Relaxed structures: LiNbO3

Hydrostatic pressure was applied to LiNbO3. The atoms and the lattice relaxed at each pressure.

LiNbO3 (R-3c), unstable to distortion according to a learned potential, relaxed in PBE (CP2K):
{"group": "R-3c", "cell": {"a": 5.26, "c": 13.791}, "sites": [["Li", "6a", 0, 0, 0.25], ["Nb", "6b", 0, 0, 0], ["O", "18e", 0, 0.3821, 0.75]]}

LiNbO3 (R-3c), at 4 GPa, relaxed in PBEsol (VASP):
{"group": "R-3c", "cell": {"a": 5.141, "c": 13.527}, "sites": [["Li", "6a", 0, 0, 0.25], ["Nb", "6b", 0, 0, 0], ["O", "18e", 0, 0.3759, 0.25]]}

LiNbO3 (R-3c), at 4 GPa, relaxed in PBE (CP2K):
{"group": "R-3c", "cell": {"a": 5.214, "c": 13.676}, "sites": [["Li", "6a", 0, 0, 0.25], ["Nb", "6b", 0, 0, 0], ["O", "18e", 0, 0.3777, 0.75]]}

LiNbO3 (R-3c), at 8 GPa, relaxed in PBEsol (VASP):
{"group": "R-3c", "cell": {"a": 5.105, "c": 13.42}, "sites": [["Li", "6a", 0, 0, 0.25], ["Nb", "6b", 0, 0, 0], ["O", "18e", 0, 0.3724, 0.75]]}

LiNbO3 (R-3c), at 8 GPa, relaxed in PBE (CP2K):
{"group": "R-3c", "cell": {"a": 5.172, "c": 13.565}, "sites": [["Li", "6a", 0, 0, 0.25], ["Nb", "6b", 0, 0, 0], ["O", "18e", 0, 0.3735, 0.75]]}

LiNbO3 (R-3c), at 16 GPa, relaxed in PBEsol (VASP):
{"group": "R-3c", "cell": {"a": 5.046, "c": 13.219}, "sites": [["Li", "6a", 0, 0, 0.25], ["Nb", "6b", 0, 0, 0], ["O", "18e", 0, 0.3667, 0.75]]}

LiNbO3 (R-3c), at 16 GPa, relaxed in PBE (CP2K):
{"group": "R-3c", "cell": {"a": 5.107, "c": 13.355}, "sites": [["Li", "6a", 0, 0, 0.25], ["Nb", "6b", 0, 0, 0], ["O", "18e", 0, 0.3675, 0.75]]}
